Relaxed structures: Te

The crystal structure of Te was changed from P41 to P212121 or P21. The composition was held, and the atoms and the lattice relaxed within each structure's symmetry.

Te (P41), relaxed in rev-vdW-DF2 (VASP):
{"group": "P4_1", "cell": {"a": 4.289, "c": 7.263}, "sites": [["Te", "4a", 0.0328, 0.3628, 0.0003]]}

Te (P212121), relaxed in rev-vdW-DF2 (VASP):
{"group": "P2_12_12_1", "cell": {"a": 6.712, "b": 6.771, "c": 11.841}, "sites": [["Te", "4a", 0.1154, 0.9507, 0.9673], ["Te", "4a", 0.1646, 0.543, 0.8673], ["Te", "4a", 0.2039, 0.8653, 0.2817], ["Te", "4a", 0.2065, 0.4171, 0.1176]]}

Te (P212121), relaxed in r2SCAN+D3(BJ) (GPAW):
{"group": "P2_12_12_1", "cell": {"a": 6.74, "b": 6.807, "c": 11.859}, "sites": [["Te", "4a", 0.116, 0.9438, 0.9604], ["Te", "4a", 0.1752, 0.534, 0.8656], ["Te", "4a", 0.1966, 0.8647, 0.289], ["Te", "4a", 0.2162, 0.4267, 0.1157]]}

Te (P21), relaxed in rev-vdW-DF2 (VASP):
{"group": "P2_1", "cell": {"a": 5.733, "b": 4.419, "c": 5.752, "beta": 90.45}, "sites": [["Te", "2a", 0.1084, 0.502, 0.3087], ["Te", "2a", 0.3081, 0.7474, 0.8938]]}

Te (P21), relaxed in r2SCAN+D3(BJ) (GPAW):
{"group": "P2_1", "cell": {"a": 5.738, "b": 4.472, "c": 5.745, "beta": 90.19}, "sites": [["Te", "2a", 0.1072, 0.5003, 0.2975], ["Te", "2a", 0.2975, 0.7491, 0.8937]]}
